Relaxed structures: InAl4SbAs4

Biaxial strain was applied to InAl4SbAs4 in the (001) plane. Positive strain is tensile. Indices refer to the conventional cell of the ordered crystal (Imm2). On the tetragonal axes of the simpler crystal in which Al and In aren't told apart, (001) is of the type {001}. The atoms and the rest of the lattice relaxed, so that the only stress is the imposed one.

InAl4SbAs4 (Imm2), relaxed in TM (VASP):
{"group": "Imm2", "cell": {"a": 4.126, "b": 4.127, "c": 29.155}, "sites": [["Al", "2b", 0, 0.5, 0.1978], ["Al", "2b", 0, 0.5, 0.402], ["Al", "2b", 0, 0.5, 0.8082], ["Al", "2b", 0, 0.5, 0.9956], ["As", "2a", 0, 0, 0.0415], ["As", "2a", 0, 0, 0.4487], ["As", "2a", 0, 0, 0.6515], ["As", "2a", 0, 0, 0.8552], ["In", "2b", 0, 0.5, 0.5965], ["Sb", "2a", 0, 0, 0.253]]}

InAl4SbAs4 (Imm2), +0.5% biaxial strain in the (001) plane, relaxed in r2SCAN (our DFT code):
{"group": "Imm2", "cell": {"a": 4.165, "b": 4.166, "c": 29.159}, "sites": [["Al", "2b", 0, 0.5, 0.1978], ["Al", "2b", 0, 0.5, 0.402], ["Al", "2b", 0, 0.5, 0.8079], ["Al", "2b", 0, 0.5, 0.9957], ["As", "2a", 0, 0, 0.0418], ["As", "2a", 0, 0, 0.4488], ["As", "2a", 0, 0, 0.6515], ["As", "2a", 0, 0, 0.8551], ["In", "2b", 0, 0.5, 0.5966], ["Sb", "2a", 0, 0, 0.2529]]}

InAl4SbAs4 (Imm2), +0.5% biaxial strain in the (001) plane, relaxed in PBEsol (our DFT code):
{"group": "Imm2", "cell": {"a": 4.161, "b": 4.161, "c": 29.053}, "sites": [["Al", "2b", 0, 0.5, 0.1978], ["Al", "2b", 0, 0.5, 0.402], ["Al", "2b", 0, 0.5, 0.8079], ["Al", "2b", 0, 0.5, 0.9958], ["As", "2a", 0, 0, 0.0419], ["As", "2a", 0, 0, 0.4489], ["As", "2a", 0, 0, 0.6513], ["As", "2a", 0, 0, 0.8551], ["In", "2b", 0, 0.5, 0.5966], ["Sb", "2a", 0, 0, 0.2528]]}

InAl4SbAs4 (Imm2), +0.5% biaxial strain in the (001) plane, relaxed in AM05 (VASP):
{"group": "Imm2", "cell": {"a": 4.171, "b": 4.171, "c": 29.146}, "sites": [["Al", "2b", 0, 0.5, 0.1977], ["Al", "2b", 0, 0.5, 0.402], ["Al", "2b", 0, 0.5, 0.8079], ["Al", "2b", 0, 0.5, 0.9958], ["As", "2a", 0, 0, 0.042], ["As", "2a", 0, 0, 0.4489], ["As", "2a", 0, 0, 0.6512], ["As", "2a", 0, 0, 0.8551], ["In", "2b", 0, 0.5, 0.5965], ["Sb", "2a", 0, 0, 0.2528]]}

InAl4SbAs4 (Imm2), +0.5% biaxial strain in the (001) plane, relaxed in TM (VASP):
{"group": "Imm2", "cell": {"a": 4.147, "b": 4.148, "c": 28.994}, "sites": [["Al", "2b", 0, 0.5, 0.1978], ["Al", "2b", 0, 0.5, 0.402], ["Al", "2b", 0, 0.5, 0.8082], ["Al", "2b", 0, 0.5, 0.9955], ["As", "2a", 0, 0, 0.0415], ["As", "2a", 0, 0, 0.4487], ["As", "2a", 0, 0, 0.6515], ["As", "2a", 0, 0, 0.8552], ["In", "2b", 0, 0.5, 0.5965], ["Sb", "2a", 0, 0, 0.253]]}

InAl4SbAs4 (Imm2), +1% biaxial strain in the (001) plane, relaxed in r2SCAN (our DFT code):
{"group": "Imm2", "cell": {"a": 4.186, "b": 4.186, "c": 29.012}, "sites": [["Al", "2b", 0, 0.5, 0.1978], ["Al", "2b", 0, 0.5, 0.402], ["Al", "2b", 0, 0.5, 0.8079], ["Al", "2b", 0, 0.5, 0.9957], ["As", "2a", 0, 0, 0.0417], ["As", "2a", 0, 0, 0.4488], ["As", "2a", 0, 0, 0.6515], ["As", "2a", 0, 0, 0.8551], ["In", "2b", 0, 0.5, 0.5965], ["Sb", "2a", 0, 0, 0.2529]]}

InAl4SbAs4 (Imm2), +1% biaxial strain in the (001) plane, relaxed in PBEsol (our DFT code):
{"group": "Imm2", "cell": {"a": 4.182, "b": 4.182, "c": 28.897}, "sites": [["Al", "2a", 0, 0, 0.1977], ["Al", "2a", 0, 0, 0.4021], ["Al", "2a", 0, 0, 0.8079], ["Al", "2a", 0, 0, 0.9958], ["As", "2b", 0, 0.5, 0.0419], ["As", "2b", 0, 0.5, 0.4489], ["As", "2b", 0, 0.5, 0.6513], ["As", "2b", 0, 0.5, 0.8551], ["In", "2a", 0, 0, 0.5965], ["Sb", "2b", 0, 0.5, 0.2528]]}

InAl4SbAs4 (Imm2), +1% biaxial strain in the (001) plane, relaxed in AM05 (VASP):
{"group": "Imm2", "cell": {"a": 4.192, "b": 4.192, "c": 28.994}, "sites": [["Al", "2b", 0, 0.5, 0.1977], ["Al", "2b", 0, 0.5, 0.4021], ["Al", "2b", 0, 0.5, 0.808], ["Al", "2b", 0, 0.5, 0.9958], ["As", "2a", 0, 0, 0.042], ["As", "2a", 0, 0, 0.4489], ["As", "2a", 0, 0, 0.6512], ["As", "2a", 0, 0, 0.8551], ["In", "2b", 0, 0.5, 0.5965], ["Sb", "2a", 0, 0, 0.2528]]}

InAl4SbAs4 (Imm2), +1% biaxial strain in the (001) plane, relaxed in TM (VASP):
{"group": "Imm2", "cell": {"a": 4.168, "b": 4.169, "c": 28.83}, "sites": [["Al", "2a", 0, 0, 0.1977], ["Al", "2a", 0, 0, 0.4021], ["Al", "2a", 0, 0, 0.8083], ["Al", "2a", 0, 0, 0.9955], ["As", "2b", 0, 0.5, 0.0414], ["As", "2b", 0, 0.5, 0.4487], ["As", "2b", 0, 0.5, 0.6515], ["As", "2b", 0, 0.5, 0.8553], ["In", "2a", 0, 0, 0.5965], ["Sb", "2b", 0, 0.5, 0.253]]}

InAl4SbAs4 (Imm2), +1.5% biaxial strain in the (001) plane, relaxed in r2SCAN (our DFT code):
{"group": "Imm2", "cell": {"a": 4.207, "b": 4.207, "c": 28.864}, "sites": [["Al", "2b", 0, 0.5, 0.1978], ["Al", "2b", 0, 0.5, 0.4021], ["Al", "2b", 0, 0.5, 0.808], ["Al", "2b", 0, 0.5, 0.9957], ["As", "2a", 0, 0, 0.0417], ["As", "2a", 0, 0, 0.4488], ["As", "2a", 0, 0, 0.6514], ["As", "2a", 0, 0, 0.8552], ["In", "2b", 0, 0.5, 0.5965], ["Sb", "2a", 0, 0, 0.2529]]}

InAl4SbAs4 (Imm2), +1.5% biaxial strain in the (001) plane, relaxed in PBEsol (our DFT code):
{"group": "Imm2", "cell": {"a": 4.202, "b": 4.203, "c": 28.738}, "sites": [["Al", "2a", 0, 0, 0.1977], ["Al", "2a", 0, 0, 0.4021], ["Al", "2a", 0, 0, 0.808], ["Al", "2a", 0, 0, 0.9957], ["As", "2b", 0, 0.5, 0.0418], ["As", "2b", 0, 0.5, 0.4489], ["As", "2b", 0, 0.5, 0.6513], ["As", "2b", 0, 0.5, 0.8552], ["In", "2a", 0, 0, 0.5965], ["Sb", "2b", 0, 0.5, 0.2529]]}

InAl4SbAs4 (Imm2), +1.5% biaxial strain in the (001) plane, relaxed in AM05 (VASP):
{"group": "Imm2", "cell": {"a": 4.213, "b": 4.213, "c": 28.841}, "sites": [["Al", "2b", 0, 0.5, 0.1977], ["Al", "2b", 0, 0.5, 0.4021], ["Al", "2b", 0, 0.5, 0.808], ["Al", "2b", 0, 0.5, 0.9957], ["As", "2a", 0, 0, 0.0419], ["As", "2a", 0, 0, 0.4489], ["As", "2a", 0, 0, 0.6512], ["As", "2a", 0, 0, 0.8552], ["In", "2b", 0, 0.5, 0.5965], ["Sb", "2a", 0, 0, 0.2528]]}

InAl4SbAs4 (Imm2), +1.5% biaxial strain in the (001) plane, relaxed in TM (VASP):
{"group": "Imm2", "cell": {"a": 4.188, "b": 4.189, "c": 28.663}, "sites": [["Al", "2a", 0, 0, 0.1977], ["Al", "2a", 0, 0, 0.4021], ["Al", "2a", 0, 0, 0.8083], ["Al", "2a", 0, 0, 0.9954], ["As", "2b", 0, 0.5, 0.0414], ["As", "2b", 0, 0.5, 0.4487], ["As", "2b", 0, 0.5, 0.6515], ["As", "2b", 0, 0.5, 0.8554], ["In", "2a", 0, 0, 0.5965], ["Sb", "2b", 0, 0.5, 0.253]]}

InAl4SbAs4 (Imm2), +1.5% biaxial strain in the (001) plane, other dimensions held, relaxed in r2SCAN (our DFT code):
{"group": "Imm2", "cell": {"a": 4.207, "b": 4.207, "c": 29.304}, "sites": [["Al", "2a", 0, 0, 0.1979], ["Al", "2a", 0, 0, 0.402], ["Al", "2a", 0, 0, 0.8078], ["Al", "2a", 0, 0, 0.9957], ["As", "2b", 0, 0.5, 0.0418], ["As", "2b", 0, 0.5, 0.4488], ["As", "2b", 0, 0.5, 0.6514], ["As", "2b", 0, 0.5, 0.855], ["In", "2a", 0, 0, 0.5966], ["Sb", "2b", 0, 0.5, 0.2529]]}

InAl4SbAs4 (Imm2), +1.5% biaxial strain in the (001) plane, other dimensions held, relaxed in PBEsol (our DFT code):
{"group": "Imm2", "cell": {"a": 4.202, "b": 4.203, "c": 29.207}, "sites": [["Al", "2b", 0, 0.5, 0.1978], ["Al", "2b", 0, 0.5, 0.402], ["Al", "2b", 0, 0.5, 0.8078], ["Al", "2b", 0, 0.5, 0.9958], ["As", "2a", 0, 0, 0.042], ["As", "2a", 0, 0, 0.4489], ["As", "2a", 0, 0, 0.6513], ["As", "2a", 0, 0, 0.855], ["In", "2b", 0, 0.5, 0.5966], ["Sb", "2a", 0, 0, 0.2528]]}

InAl4SbAs4 (Imm2), +1.5% biaxial strain in the (001) plane, other dimensions held, relaxed in AM05 (VASP):
{"group": "Imm2", "cell": {"a": 4.213, "b": 4.213, "c": 29.296}, "sites": [["Al", "2a", 0, 0, 0.1977], ["Al", "2a", 0, 0, 0.402], ["Al", "2a", 0, 0, 0.8078], ["Al", "2a", 0, 0, 0.9958], ["As", "2b", 0, 0.5, 0.0421], ["As", "2b", 0, 0.5, 0.4489], ["As", "2b", 0, 0.5, 0.6512], ["As", "2b", 0, 0.5, 0.855], ["In", "2a", 0, 0, 0.5966], ["Sb", "2b", 0, 0.5, 0.2528]]}

InAl4SbAs4 (Imm2), +1.5% biaxial strain in the (001) plane, other dimensions held, relaxed in TM (VASP):
{"group": "Imm2", "cell": {"a": 4.188, "b": 4.189, "c": 29.156}, "sites": [["Al", "2b", 0, 0.5, 0.1978], ["Al", "2b", 0, 0.5, 0.402], ["Al", "2b", 0, 0.5, 0.8082], ["Al", "2b", 0, 0.5, 0.9955], ["As", "2a", 0, 0, 0.0415], ["As", "2a", 0, 0, 0.4487], ["As", "2a", 0, 0, 0.6515], ["As", "2a", 0, 0, 0.8552], ["In", "2b", 0, 0.5, 0.5965], ["Sb", "2a", 0, 0, 0.253]]}
